Relaxed structures: NaMgSb

In NaMgSb, every Na atom was replaced by K, Rb or Cs. Each began in the structure of NaMgSb, and the atoms and the lattice relaxed within its symmetry.

NaMgSb (P4/nmm), relaxed in r2SCAN (VASP):
{"group": "P4/nmm", "origin": 2, "cell": {"a": 4.644, "c": 7.622}, "sites": [["Mg", "2a", 0.25, 0.75, 0], ["Na", "2c", 0.25, 0.25, 0.6429], ["Sb", "2c", 0.25, 0.25, 0.2255]]}

NaMgSb (P4/nmm), relaxed in LDA (Quantum ESPRESSO):
{"group": "P4/nmm", "origin": 2, "cell": {"a": 4.546, "c": 7.474}, "sites": [["Mg", "2a", 0.25, 0.75, 0], ["Na", "2c", 0.25, 0.25, 0.6425], ["Sb", "2c", 0.25, 0.25, 0.2293]]}

KMgSb (P4/nmm), relaxed in r2SCAN (VASP):
{"group": "P4/nmm", "origin": 2, "cell": {"a": 4.821, "c": 8.252}, "sites": [["K", "2c", 0.25, 0.25, 0.6481], ["Mg", "2a", 0.25, 0.75, 0], ["Sb", "2c", 0.25, 0.25, 0.1996]]}

KMgSb (P4/nmm), relaxed in LDA (Quantum ESPRESSO):
{"group": "P4/nmm", "origin": 2, "cell": {"a": 4.701, "c": 7.994}, "sites": [["K", "2c", 0.25, 0.25, 0.6479], ["Mg", "2a", 0.25, 0.75, 0], ["Sb", "2c", 0.25, 0.25, 0.2059]]}

CsMgSb (P4/nmm), relaxed in PBEsol (VASP):
{"group": "P4/nmm", "origin": 2, "cell": {"a": 4.904, "c": 8.843}, "sites": [["Cs", "2c", 0.25, 0.25, 0.6469], ["Mg", "2a", 0.25, 0.75, 0], ["Sb", "2c", 0.25, 0.25, 0.1816]]}

CsMgSb (P4/nmm), relaxed in LDA (Quantum ESPRESSO):
{"group": "P4/nmm", "origin": 2, "cell": {"a": 4.819, "c": 8.631}, "sites": [["Cs", "2c", 0.25, 0.25, 0.6417], ["Mg", "2a", 0.25, 0.75, 0], ["Sb", "2c", 0.25, 0.25, 0.1843]]}
